Relaxed structures: PtNi3Si4

Biaxial strain was applied to PtNi3Si4 in the (001) plane. Positive strain is tensile. Indices refer to the conventional cell of the ordered crystal (Pm). The atoms and the rest of the lattice relaxed, so that the only stress is the imposed one.

PtNi3Si4 (Pm), -0.75% biaxial strain in the (001) plane, relaxed in r2SCAN (VASP):
{"group": "Pm", "cell": {"a": 5.196, "b": 3.376, "c": 5.759, "beta": 90.23}, "sites": [["Ni", "1a", 0.0042, 0, 0.8131], ["Ni", "1b", 0.4957, 0.5, 0.3034], ["Ni", "1b", 0.9897, 0.5, 0.1912], ["Pt", "1a", 0.5038, 0, 0.6888], ["Si", "1a", 0.173, 0, 0.4056], ["Si", "1a", 0.6873, 0, 0.0917], ["Si", "1b", 0.3108, 0.5, 0.9346], ["Si", "1b", 0.8356, 0.5, 0.5715]]}

PtNi3Si4 (Pm), -0.75% biaxial strain in the (001) plane, relaxed in PBEsol (VASP):
{"group": "Pm", "cell": {"a": 5.183, "b": 3.38, "c": 5.717, "beta": 90.25}, "sites": [["Ni", "1a", 0.0056, 0, 0.8151], ["Ni", "1b", 0.4941, 0.5, 0.3055], ["Ni", "1b", 0.9875, 0.5, 0.1896], ["Pt", "1a", 0.5054, 0, 0.6871], ["Si", "1a", 0.1739, 0, 0.4018], ["Si", "1a", 0.6864, 0, 0.094], ["Si", "1b", 0.3105, 0.5, 0.9326], ["Si", "1b", 0.8366, 0.5, 0.5742]]}

PtNi3Si4 (Pm), +0.75% biaxial strain in the (001) plane, relaxed in r2SCAN (VASP):
{"group": "Pm", "cell": {"a": 5.275, "b": 3.427, "c": 5.679, "beta": 90.2}, "sites": [["Ni", "1a", 0.0037, 0, 0.8135], ["Ni", "1b", 0.4973, 0.5, 0.3033], ["Ni", "1b", 0.9905, 0.5, 0.1906], ["Pt", "1a", 0.5033, 0, 0.6877], ["Si", "1a", 0.1715, 0, 0.4043], ["Si", "1a", 0.6878, 0, 0.094], ["Si", "1b", 0.3113, 0.5, 0.9319], ["Si", "1b", 0.8346, 0.5, 0.5746]]}

PtNi3Si4 (Pm), +0.75% biaxial strain in the (001) plane, relaxed in PBEsol (VASP):
{"group": "Pm", "cell": {"a": 5.261, "b": 3.431, "c": 5.632, "beta": 90.23}, "sites": [["Ni", "1a", 0.0056, 0, 0.8157], ["Ni", "1b", 0.4951, 0.5, 0.3054], ["Ni", "1b", 0.988, 0.5, 0.1889], ["Pt", "1a", 0.5054, 0, 0.6859], ["Si", "1a", 0.1726, 0, 0.4002], ["Si", "1a", 0.6869, 0, 0.0967], ["Si", "1b", 0.3108, 0.5, 0.9295], ["Si", "1b", 0.8355, 0.5, 0.5776]]}

PtNi3Si4 (Pm), +1.5% biaxial strain in the (001) plane, relaxed in r2SCAN (VASP):
{"group": "Pm", "cell": {"a": 5.314, "b": 3.452, "c": 5.641, "beta": 90.2}, "sites": [["Ni", "1a", 0.0034, 0, 0.8139], ["Ni", "1b", 0.4983, 0.5, 0.3031], ["Ni", "1b", 0.9911, 0.5, 0.1905], ["Pt", "1a", 0.503, 0, 0.6871], ["Si", "1a", 0.1708, 0, 0.4035], ["Si", "1a", 0.688, 0, 0.0952], ["Si", "1b", 0.3114, 0.5, 0.9305], ["Si", "1b", 0.8341, 0.5, 0.5762]]}

PtNi3Si4 (Pm), +1.5% biaxial strain in the (001) plane, other dimensions held, relaxed in r2SCAN (VASP):
{"group": "Pm", "cell": {"a": 5.314, "b": 3.452, "c": 5.719, "beta": 90.21}, "sites": [["Ni", "1a", 0.0025, 0, 0.8125], ["Ni", "1b", 0.4986, 0.5, 0.3022], ["Ni", "1b", 0.992, 0.5, 0.1919], ["Pt", "1a", 0.5022, 0, 0.6885], ["Si", "1a", 0.1722, 0, 0.4054], ["Si", "1a", 0.6889, 0, 0.0935], ["Si", "1b", 0.3109, 0.5, 0.9316], ["Si", "1b", 0.8328, 0.5, 0.5743]]}
